Relaxed structures: LiC

Films of LiC with (100) faces were cut to different thicknesses. Each has the bulk's composition, and bare surfaces. The in-plane lattice was held at the bulk's, and all atoms relaxed.

The (100) surface of LiC (Immm), 5.4 Å film, relaxed in r2SCAN (VASP):
12
Lattice="4.8155 0 0 0 5.3459 0 0 0 16.6265" pbc="T T F"
C 1.783 2.673 6.547
C 3.033 2.673 6.547
Li 0 1.504 6.667
Li 0 3.842 6.667
C 0.627 0 8.313
C 4.188 0 8.313
Li 2.408 1.31 8.313
Li 2.408 4.036 8.313
Li 0 1.504 9.96
Li 0 3.842 9.96
C 1.783 2.673 10.079
C 3.033 2.673 10.079

The (100) surface of LiC (Immm), 5.4 Å film, relaxed in PBE (VASP):
12
Lattice="4.8291 0 0 0 5.3663 0 0 0 16.6265" pbc="T T F"
C 1.786 2.683 6.541
C 3.043 2.683 6.541
Li 0 1.518 6.668
Li 0 3.848 6.668
C 0.631 0 8.313
C 4.198 0 8.313
Li 2.415 1.309 8.313
Li 2.415 4.058 8.313
Li 0 1.518 9.959
Li 0 3.848 9.959
C 1.786 2.683 10.085
C 3.043 2.683 10.085

The (100) surface of LiC (Immm), 7.3 Å film, relaxed in r2SCAN (VASP):
16
Lattice="4.8155 0 0 0 5.3459 0 0 0 18.4398" pbc="T T F"
C 1.783 2.673 6.576
C 3.033 2.673 6.576
Li 0 1.5 6.678
Li 0 3.846 6.678
C 0.626 0 8.27
C 4.189 0 8.27
Li 2.408 1.277 8.28
Li 2.408 4.069 8.28
Li 0 1.396 10.16
C 1.782 2.673 10.17
C 3.034 2.673 10.17
Li 0 3.95 10.16
Li 2.408 1.173 11.762
Li 2.408 4.172 11.762
C 0.625 0 11.864
C 4.191 0 11.864

The (100) surface of LiC (Immm), 7.3 Å film, relaxed in PBE (VASP):
16
Lattice="4.8291 0 0 0 5.3663 0 0 0 18.4398" pbc="T T F"
C 1.786 2.683 6.565
C 3.043 2.683 6.565
Li 0 1.519 6.678
Li 0 3.847 6.678
C 0.63 0 8.259
C 4.199 0 8.259
Li 2.415 1.284 8.27
Li 2.415 4.082 8.27
Li 0 1.399 10.169
C 1.784 2.683 10.18
C 3.045 2.683 10.18
Li 0 3.968 10.169
Li 2.415 1.164 11.762
Li 2.415 4.202 11.762
C 0.629 0 11.875
C 4.2 0 11.875

The (100) surface of LiC (Immm), 9.1 Å film, relaxed in r2SCAN (VASP):
20
Lattice="4.8155 0 0 0 5.3459 0 0 0 20.2531" pbc="T T F"
C 1.783 2.673 6.566
C 3.033 2.673 6.566
Li 0 1.503 6.678
Li 0 3.843 6.678
C 0.626 0 8.289
C 4.189 0 8.289
Li 2.408 1.29 8.29
Li 2.408 4.056 8.29
Li 0 1.396 10.127
C 1.782 2.673 10.127
C 3.033 2.673 10.127
Li 0 3.95 10.127
C 0.626 0 11.964
C 4.189 0 11.964
Li 2.408 1.29 11.963
Li 2.408 4.056 11.963
Li 0 1.503 13.575
Li 0 3.843 13.575
C 1.783 2.673 13.687
C 3.033 2.673 13.687

The (100) surface of LiC (Immm), 9.1 Å film, relaxed in PBE (VASP):
20
Lattice="4.8291 0 0 0 5.3663 0 0 0 20.2531" pbc="T T F"
C 1.786 2.683 6.553
C 3.043 2.683 6.553
Li 0 1.519 6.676
Li 0 3.847 6.676
C 0.631 0 8.278
C 4.199 0 8.278
Li 2.415 1.292 8.277
Li 2.415 4.075 8.277
Li 0 1.41 10.127
C 1.785 2.683 10.127
C 3.044 2.683 10.127
Li 0 3.956 10.127
C 0.631 0 11.975
C 4.199 0 11.975
Li 2.415 1.292 11.976
Li 2.415 4.075 11.976
Li 0 1.519 13.577
Li 0 3.847 13.577
C 1.786 2.683 13.7
C 3.043 2.683 13.7

The (100) surface of LiC (Immm), 10.9 Å film, relaxed in r2SCAN (VASP) (doubtful):
24
Lattice="4.8155 0 0 0 5.3459 0 0 0 22.0663" pbc="T T F"
C 1.783 2.673 6.577
C 3.033 2.673 6.577
Li 0 1.505 6.69
Li 0 3.841 6.69
C 0.626 0 8.286
C 4.189 0 8.286
Li 2.408 1.285 8.294
Li 2.408 4.061 8.294
Li 0 1.401 10.132
C 1.782 2.673 10.146
C 3.033 2.673 10.146
Li 0 3.945 10.132
C 0.626 0 11.92
C 4.19 0 11.92
Li 2.408 1.272 11.935
Li 2.408 4.074 11.935
Li 0 1.388 13.772
C 1.781 2.673 13.78
C 3.034 2.673 13.78
Li 0 3.958 13.772
Li 2.408 1.168 15.376
Li 2.408 4.178 15.376
C 0.625 0 15.49
C 4.191 0 15.49

The (100) surface of LiC (Immm), 10.9 Å film, relaxed in PBE (VASP):
24
Lattice="4.8291 0 0 0 5.3663 0 0 0 22.0663" pbc="T T F"
C 1.786 2.683 6.556
C 3.043 2.683 6.556
Li 0 1.519 6.674
Li 0 3.847 6.674
C 0.63 0 8.269
C 4.199 0 8.269
Li 2.415 1.289 8.275
Li 2.415 4.077 8.275
Li 0 1.407 10.134
C 1.785 2.683 10.143
C 3.044 2.683 10.143
Li 0 3.959 10.134
C 0.63 0 11.923
C 4.2 0 11.923
Li 2.415 1.276 11.932
Li 2.415 4.09 11.932
Li 0 1.394 13.791
C 1.784 2.683 13.798
C 3.045 2.683 13.798
Li 0 3.972 13.791
Li 2.415 1.164 15.392
Li 2.415 4.202 15.392
C 0.629 0 15.51
C 4.2 0 15.51
